Relaxed structures: Ga3N2P

In Ga3N2P, one N atom in 12 (site 3 of 4) was replaced by C, S or Sb. All runs used one cell of 36 atoms, in which the atoms and the lattice relaxed.

Ga3N2P (Cm), relaxed in r2SCAN:
{"group": "Cm", "cell": {"a": 12.705, "b": 3.402, "c": 8.026, "beta": 105.49}, "sites": [["Ga", "2a", 0.0796, 0, 0.6298], ["Ga", "2a", 0.1206, 0, 0.1975], ["Ga", "2a", 0.2246, 0.5, 0.9393], ["Ga", "2a", 0.2649, 0.5, 0.5354], ["Ga", "2a", 0.3647, 0, 0.2706], ["Ga", "2a", 0.4465, 0, 0.9328], ["N", "2a", 0.1071, 0.5, 0.0649], ["N", "2a", 0.164, 0.5, 0.6851], ["N", "2a", 0.2513, 0, 0.3945], ["N", "2a", 0.3094, 0, 0.0167], ["P", "2a", 0.4319, 0.5, 0.7431], ["P", "2a", 0.4854, 0.5, 0.3403]]}

Ga3N2P (Cm), relaxed in PBEsol:
{"group": "Cm", "cell": {"a": 12.698, "b": 3.395, "c": 8.015, "beta": 105.47}, "sites": [["Ga", "2a", 0.0799, 0, 0.6303], ["Ga", "2a", 0.1204, 0, 0.1969], ["Ga", "2a", 0.225, 0.5, 0.9391], ["Ga", "2a", 0.2647, 0.5, 0.5349], ["Ga", "2a", 0.3644, 0, 0.271], ["Ga", "2a", 0.4466, 0, 0.9335], ["N", "2a", 0.1071, 0.5, 0.0643], ["N", "2a", 0.1642, 0.5, 0.6852], ["N", "2a", 0.2509, 0, 0.3946], ["N", "2a", 0.3095, 0, 0.0169], ["P", "2a", 0.4317, 0.5, 0.7426], ["P", "2a", 0.4855, 0.5, 0.3406]]}

Ga3N2P (Cm), relaxed in r2SCAN+D3(BJ)-ATM:
{"group": "Cm", "cell": {"a": 12.676, "b": 3.394, "c": 8.006, "beta": 105.5}, "sites": [["Ga", "2a", 0.0797, 0, 0.6299], ["Ga", "2a", 0.1206, 0, 0.1973], ["Ga", "2a", 0.2247, 0.5, 0.9392], ["Ga", "2a", 0.2649, 0.5, 0.5354], ["Ga", "2a", 0.3647, 0, 0.2707], ["Ga", "2a", 0.4465, 0, 0.9329], ["N", "2a", 0.1071, 0.5, 0.0647], ["N", "2a", 0.164, 0.5, 0.6851], ["N", "2a", 0.2513, 0, 0.3946], ["N", "2a", 0.3094, 0, 0.0167], ["P", "2a", 0.4319, 0.5, 0.743], ["P", "2a", 0.4855, 0.5, 0.3403]]}

C substituting for N (site 3 of 4) in Ga3N2P (Cm), 1 in 12, relaxed in r2SCAN:
36
Lattice="2.1435 0 -7.8121 -6.4106 5.0133 -0.0216 6.4106 5.0133 0.0216" pbc="T T T"
N -0.317 5.013 -7.673
N 6.099 3.336 -7.638
N 6.099 6.69 -7.638
N 3.369 1.672 -7.324
N 3.353 5.013 -7.299
N 3.369 8.354 -7.324
Ga 3.262 3.343 -6.255
Ga -3.137 5.013 -6.288
Ga 3.262 6.683 -6.255
Ga -0.193 1.677 -5.72
Ga -0.182 5.013 -5.712
Ga -0.193 8.35 -5.72
P 1.244 3.327 -5.121
P 7.665 5.013 -5.106
P 1.244 6.699 -5.121
N 4.529 3.332 -4.756
N -1.891 5.013 -4.761
N 4.529 6.695 -4.756
Ga -2.041 3.332 -3.646
Ga 4.351 5.013 -3.618
Ga -2.041 6.695 -3.646
Ga 1.824 3.359 -2.86
Ga -4.582 5.013 -2.887
Ga 1.824 6.668 -2.86
N 2.785 1.657 -2.442
C 2.785 5.013 -2.438
N 2.785 8.369 -2.442
P -0.342 3.324 -2.049
P 6.102 5.013 -2.04
P -0.342 6.703 -2.049
Ga -0.552 1.661 -0.501
Ga -3.391 3.336 -0.496
Ga -0.532 5.013 -0.512
Ga 3.005 5.013 -0.493
Ga -3.391 6.691 -0.496
Ga -0.552 8.366 -0.501

C substituting for N (site 3 of 4) in Ga3N2P (Cm), 1 in 12, relaxed in PBEsol:
36
Lattice="2.1387 0 -7.8026 -6.4079 4.9982 -0.0247 6.4079 4.9982 0.0247" pbc="T T T"
N -0.317 4.998 -7.663
N 6.094 3.328 -7.624
N 6.094 6.668 -7.624
N 3.367 1.667 -7.321
N 3.349 4.998 -7.297
N 3.367 8.33 -7.321
Ga 3.254 3.333 -6.252
Ga -3.14 4.998 -6.286
Ga 3.254 6.664 -6.252
Ga -0.2 1.671 -5.71
Ga -0.186 4.998 -5.701
Ga -0.2 8.325 -5.71
P 1.243 3.315 -5.108
P 7.661 4.998 -5.091
P 1.243 6.682 -5.108
N -1.898 4.998 -4.757
N 4.517 3.323 -4.75
N 4.517 6.673 -4.75
Ga -2.043 3.322 -3.647
Ga 4.342 4.998 -3.619
Ga -2.043 6.675 -3.647
Ga 1.824 3.347 -2.85
Ga -4.58 4.998 -2.881
Ga 1.824 6.649 -2.85
N 2.786 1.652 -2.436
C 2.785 4.998 -2.433
N 2.786 8.344 -2.436
P -0.343 3.31 -2.055
P -0.343 6.687 -2.055
P 6.093 4.998 -2.046
Ga -0.552 1.653 -0.494
Ga -3.383 3.326 -0.497
Ga -0.532 4.998 -0.51
Ga 3.007 4.998 -0.491
Ga -3.383 6.671 -0.497
Ga -0.552 8.343 -0.494

C substituting for N (site 3 of 4) in Ga3N2P (Cm), 1 in 12, relaxed in r2SCAN+D3(BJ)-ATM:
36
Lattice="2.1385 0 -7.7929 -6.3966 5.0001 -0.0217 6.3966 5.0001 0.0217" pbc="T T T"
N -0.317 5 -7.654
N 6.085 3.328 -7.619
N 6.085 6.672 -7.619
N 3.362 1.668 -7.308
N 3.346 5 -7.283
N 3.362 8.332 -7.308
Ga -3.13 5 -6.274
Ga 3.255 3.334 -6.241
Ga 3.255 6.666 -6.241
Ga -0.193 1.672 -5.704
Ga -0.182 5 -5.696
Ga -0.193 8.328 -5.704
P 1.242 3.319 -5.108
P 7.649 5 -5.093
P 1.242 6.681 -5.108
N 4.518 3.323 -4.744
N -1.888 5 -4.749
N 4.518 6.677 -4.744
Ga -2.036 3.323 -3.638
Ga 4.341 5 -3.609
Ga -2.036 6.677 -3.638
Ga 1.82 3.35 -2.852
Ga -4.572 5 -2.88
Ga 1.82 6.65 -2.852
N 2.779 1.653 -2.435
C 2.78 5 -2.432
N 2.779 8.347 -2.435
P -0.341 3.315 -2.046
P 6.087 5 -2.037
P -0.341 6.686 -2.046
Ga -0.551 1.656 -0.498
Ga -3.383 3.327 -0.495
Ga -0.532 5 -0.51
Ga 2.998 5 -0.492
Ga -3.383 6.674 -0.495
Ga -0.551 8.344 -0.498

S substituting for N (site 3 of 4) in Ga3N2P (Cm), 1 in 12, relaxed in r2SCAN:
36
Lattice="2.1868 0 -7.856 -6.3997 5.1892 0.0171 6.3997 5.1892 -0.0171" pbc="T T T"
N 6.121 3.454 -7.715
N -0.261 5.189 -7.702
N 6.121 6.925 -7.715
N 3.407 1.723 -7.356
N 3.407 8.655 -7.356
N 3.401 5.189 -7.277
Ga 3.302 3.429 -6.3
Ga -3.108 5.189 -6.299
Ga 3.302 6.95 -6.3
Ga -0.096 1.762 -5.749
Ga -0.143 5.189 -5.72
Ga -0.096 8.616 -5.749
P 1.262 3.464 -5.199
P 7.648 5.189 -5.19
P 1.262 6.914 -5.199
N 4.588 3.419 -4.809
N -1.857 5.189 -4.76
N 4.588 6.96 -4.809
Ga 4.656 5.189 -3.867
Ga -1.997 3.472 -3.666
Ga -1.997 6.907 -3.666
Ga 1.655 3.142 -2.966
Ga 1.655 7.237 -2.966
Ga -4.561 5.189 -2.885
S 2.743 5.189 -2.508
N -3.602 3.523 -2.45
N -3.602 6.855 -2.45
P -0.375 3.445 -1.981
P 6.11 5.189 -2.038
P -0.375 6.933 -1.981
Ga -0.55 1.708 -0.527
Ga -0.503 5.189 -0.51
Ga -0.55 8.67 -0.527
Ga -3.389 3.474 -0.443
Ga -3.389 6.905 -0.443
Ga 3.024 5.189 -0.213

S substituting for N (site 3 of 4) in Ga3N2P (Cm), 1 in 12, relaxed in PBEsol:
36
Lattice="2.1819 0 -7.8407 -6.3932 5.1798 0.0149 6.3932 5.1798 -0.0149" pbc="T T T"
N 6.111 3.446 -7.699
N -0.261 5.18 -7.685
N 6.111 6.914 -7.699
N 3.405 1.719 -7.346
N 3.399 5.18 -7.265
N 3.405 8.64 -7.346
Ga 3.298 3.421 -6.293
Ga -3.11 5.18 -6.293
Ga 3.298 6.938 -6.293
Ga -0.101 1.762 -5.735
Ga -0.151 5.18 -5.705
Ga -0.101 8.598 -5.735
P 1.262 3.462 -5.189
P 7.636 5.18 -5.175
P 1.262 6.898 -5.189
N 4.577 3.409 -4.796
N 4.577 6.95 -4.796
N -1.864 5.18 -4.749
Ga 4.65 5.18 -3.863
Ga -1.996 3.465 -3.663
Ga -1.996 6.894 -3.663
Ga 1.651 3.131 -2.957
Ga 1.651 7.228 -2.957
Ga -4.556 5.18 -2.879
S 2.736 5.18 -2.51
N -3.593 3.518 -2.445
N -3.593 6.842 -2.445
P -0.379 3.441 -1.977
P 6.1 5.18 -2.036
P -0.379 6.919 -1.977
Ga -0.55 1.705 -0.52
Ga -0.501 5.18 -0.499
Ga -0.55 8.655 -0.52
Ga -3.379 3.467 -0.445
Ga -3.379 6.892 -0.445
Ga 3.026 5.18 -0.219

S substituting for N (site 3 of 4) in Ga3N2P (Cm), 1 in 12, relaxed in r2SCAN+D3(BJ)-ATM:
36
Lattice="2.1819 0 -7.834 -6.3843 5.1763 0.0174 6.3843 5.1763 -0.0174" pbc="T T T"
N 6.106 3.444 -7.695
N -0.261 5.176 -7.68
N 6.106 6.909 -7.695
N 3.401 1.719 -7.337
N 3.394 5.176 -7.257
N 3.401 8.634 -7.337
Ga 3.295 3.42 -6.284
Ga -3.101 5.176 -6.284
Ga 3.295 6.933 -6.284
Ga -0.096 1.759 -5.731
Ga -0.143 5.176 -5.702
Ga -0.096 8.594 -5.731
P 1.26 3.457 -5.185
P 7.63 5.176 -5.176
P 1.26 6.896 -5.185
N 4.576 3.409 -4.794
N 4.576 6.944 -4.794
N -1.854 5.176 -4.745
Ga 4.645 5.176 -3.857
Ga -1.992 3.463 -3.655
Ga -1.992 6.89 -3.655
Ga 1.651 3.134 -2.957
Ga 1.651 7.218 -2.957
Ga -4.55 5.176 -2.877
S 2.736 5.176 -2.503
N -3.591 3.514 -2.442
N -3.591 6.839 -2.442
P -0.375 3.438 -1.976
P 6.095 5.176 -2.033
P -0.375 6.915 -1.976
Ga -0.549 1.704 -0.524
Ga -0.503 5.176 -0.505
Ga -0.549 8.649 -0.524
Ga -3.38 3.465 -0.443
Ga -3.38 6.888 -0.443
Ga 3.018 5.176 -0.214

Sb substituting for N (site 3 of 4) in Ga3N2P (Cm), 1 in 12, relaxed in r2SCAN:
36
Lattice="2.1954 0 -7.9142 -6.4466 5.2127 0.011 6.4466 5.2127 -0.011" pbc="T T T"
N -0.268 5.213 -7.753
N 6.168 3.456 -7.746
N 6.168 6.97 -7.746
N 3.422 1.731 -7.405
N 3.422 8.694 -7.405
N 3.391 5.213 -7.26
Ga 3.327 3.438 -6.307
Ga -3.122 5.213 -6.341
Ga 3.327 6.988 -6.307
Ga -0.073 1.793 -5.819
Ga -0.126 5.213 -5.757
Ga -0.073 8.633 -5.819
P 1.266 3.461 -5.24
P 7.705 5.213 -5.229
P 1.266 6.965 -5.24
N 4.676 3.405 -4.877
N 4.676 7.021 -4.877
N -1.861 5.213 -4.797
Ga 4.759 5.213 -3.928
Ga -2.025 3.473 -3.687
Ga -2.025 6.953 -3.687
Ga 1.582 3.051 -2.998
Ga 1.582 7.375 -2.998
Ga -4.576 5.213 -2.915
Sb 2.708 5.213 -2.58
N -3.634 3.574 -2.482
N -3.634 6.851 -2.482
P 6.204 5.213 -2.06
P -0.429 3.432 -1.985
P -0.429 6.993 -1.985
Ga -0.575 1.699 -0.534
Ga -3.413 3.482 -0.46
Ga -0.488 5.213 -0.523
Ga -3.413 6.944 -0.46
Ga -0.575 8.726 -0.534
Ga 3.031 5.213 -0.165

Sb substituting for N (site 3 of 4) in Ga3N2P (Cm), 1 in 12, relaxed in PBEsol:
36
Lattice="2.1949 0 -7.9065 -6.4337 5.2049 0.0142 6.4337 5.2049 -0.0142" pbc="T T T"
N 6.156 3.451 -7.745
N -0.258 5.205 -7.739
N 6.156 6.958 -7.745
N 3.419 1.726 -7.403
N 3.419 8.683 -7.403
N 3.389 5.205 -7.254
Ga 3.324 3.429 -6.307
Ga -3.117 5.205 -6.336
Ga 3.324 6.981 -6.307
Ga -0.07 1.795 -5.814
Ga -0.07 8.615 -5.814
Ga -0.128 5.205 -5.745
P 1.273 3.46 -5.225
P 7.688 5.205 -5.222
P 1.273 6.949 -5.225
N 4.666 3.394 -4.874
N 4.666 7.016 -4.874
N -1.86 5.205 -4.788
Ga 4.753 5.205 -3.945
Ga -2.017 3.468 -3.687
Ga -2.017 6.942 -3.687
Ga 1.575 3.026 -2.987
Ga 1.575 7.384 -2.987
Ga -4.564 5.205 -2.905
Sb 2.695 5.205 -2.597
N -3.615 3.573 -2.471
N -3.615 6.837 -2.471
P 6.182 5.205 -2.071
P -0.429 3.429 -1.978
P -0.429 6.98 -1.978
Ga -0.575 1.692 -0.529
Ga -3.399 3.478 -0.456
Ga -0.484 5.205 -0.511
Ga -3.399 6.932 -0.456
Ga -0.575 8.718 -0.529
Ga 3.023 5.205 -0.173

Sb substituting for N (site 3 of 4) in Ga3N2P (Cm), 1 in 12, relaxed in r2SCAN+D3(BJ)-ATM:
36
Lattice="2.1905 0 -7.8922 -6.4311 5.1992 0.0113 6.4311 5.1992 -0.0113" pbc="T T T"
N 6.152 3.446 -7.726
N -0.267 5.199 -7.732
N 6.152 6.952 -7.726
N 3.415 1.727 -7.386
N 3.415 8.672 -7.386
N 3.383 5.199 -7.239
Ga 3.32 3.428 -6.291
Ga -3.114 5.199 -6.325
Ga 3.32 6.97 -6.291
Ga -0.072 1.789 -5.802
Ga -0.072 8.609 -5.802
Ga -0.127 5.199 -5.74
P 1.265 3.453 -5.225
P 7.688 5.199 -5.216
P 1.265 6.945 -5.225
N 4.664 3.394 -4.863
N 4.664 7.004 -4.863
N -1.857 5.199 -4.782
Ga 4.748 5.199 -3.918
Ga -2.02 3.463 -3.677
Ga -2.02 6.935 -3.677
Ga 1.577 3.041 -2.988
Ga 1.577 7.357 -2.988
Ga -4.564 5.199 -2.906
Sb 2.701 5.199 -2.575
N -3.623 3.565 -2.473
N -3.623 6.833 -2.473
P 6.189 5.199 -2.056
P -0.429 3.425 -1.979
P -0.429 6.974 -1.979
Ga -0.574 1.694 -0.532
Ga -3.403 3.473 -0.459
Ga -0.488 5.199 -0.519
Ga -3.403 6.926 -0.459
Ga -0.574 8.704 -0.532
Ga 3.023 5.199 -0.165
